Relaxed structures: W2C

In W2C, every C atom was replaced by B, Si or Ge. Each began in the structure of W2C, and the atoms and the lattice relaxed within its symmetry.

W2C (Pbcn), relaxed in AM05 (VASP):
{"group": "Pbcn", "cell": {"a": 4.701, "b": 6.025, "c": 5.171}, "sites": [["C", "4c", 0, 0.3782, 0.25], ["W", "8d", 0.2434, 0.1227, 0.0808]]}

W2B (Pbcn), relaxed in PBE (Quantum ESPRESSO):
{"group": "Pbcn", "cell": {"a": 4.777, "b": 6.163, "c": 5.381}, "sites": [["B", "4c", 0, 0.3793, 0.25], ["W", "8d", 0.2328, 0.1154, 0.0748]]}

W2B (Pbcn), relaxed in AM05 (VASP):
{"group": "Pbcn", "cell": {"a": 4.728, "b": 6.091, "c": 5.319}, "sites": [["B", "4c", 0, 0.3801, 0.25], ["W", "8d", 0.2315, 0.1156, 0.0744]]}

W2Si (Ibam), relaxed in r2SCAN (VASP):
{"group": "Ibam", "cell": {"a": 5.95, "b": 5.95, "c": 4.893}, "sites": [["Si", "4b", 0, 0.5, 0.25], ["W", "8j", 0.1599, 0.1598, 0]]}

W2Si (started in Ibam), relaxed in PBE (Quantum ESPRESSO):
{"group": "I4/mcm", "cell": {"a": 5.981, "c": 4.918}, "sites": [["Si", "4a", 0, 0, 0.25], ["W", "8h", 0.1596, 0.3404, 0.5]]}

W2Si (Ibam), relaxed in AM05 (VASP):
{"group": "Ibam", "cell": {"a": 5.913, "b": 5.915, "c": 4.856}, "sites": [["Si", "4b", 0, 0.5, 0.25], ["W", "8j", 0.1589, 0.1589, 0]]}

W2Ge (Ibam), relaxed in r2SCAN (VASP):
{"group": "Ibam", "cell": {"a": 6.05, "b": 6.054, "c": 5.009}, "sites": [["Ge", "4b", 0, 0.5, 0.25], ["W", "8j", 0.1531, 0.1532, 0]]}

W2Ge (started in Ibam), relaxed in PBE (Quantum ESPRESSO):
{"group": "I4/mcm", "cell": {"a": 6.095, "c": 5.036}, "sites": [["Ge", "4a", 0, 0, 0.25], ["W", "8h", 0.1523, 0.3477, 0.5]]}

W2B (Pbcn), held on the lattice of W2C, relaxed in r2SCAN (VASP):
{"group": "Pbcn", "cell": {"a": 4.719, "b": 6.091, "c": 5.216}, "sites": [["B", "4c", 0, 0.3808, 0.25], ["W", "8d", 0.2322, 0.1165, 0.0756]]}

W2B (Pbcn), held on the lattice of W2C, relaxed in PBE (Quantum ESPRESSO):
{"group": "Pbcn", "cell": {"a": 4.749, "b": 6.097, "c": 5.226}, "sites": [["B", "4c", 0, 0.3805, 0.25], ["W", "8d", 0.2328, 0.1169, 0.0759]]}

W2B (Pbcn), held on the lattice of W2C, relaxed in AM05 (VASP):
{"group": "Pbcn", "cell": {"a": 4.701, "b": 6.025, "c": 5.17}, "sites": [["B", "4c", 0, 0.3816, 0.25], ["W", "8d", 0.2313, 0.1171, 0.0755]]}
